Relaxed structures: CoNiSi4

In CoNiSi4, one Co atom in 4 was replaced by Mn or Fe. All runs used one cell of 24 atoms, in which the atoms and the lattice relaxed.

Fe substituting for Co in CoNiSi4 (P4/mmm), 1 in 4, relaxed in PBEsol (VASP):
{"group": "I4/mmm", "cell": {"a": 7.55, "c": 10.671}, "sites": [["Co", "2b", 0, 0, 0.5], ["Co", "4c", 0, 0.5, 0], ["Fe", "2a", 0, 0, 0], ["Ni", "8f", 0.25, 0.25, 0.25], ["Si", "16n", 0, 0.2491, 0.1224], ["Si", "16n", 0, 0.2505, 0.3767]]}
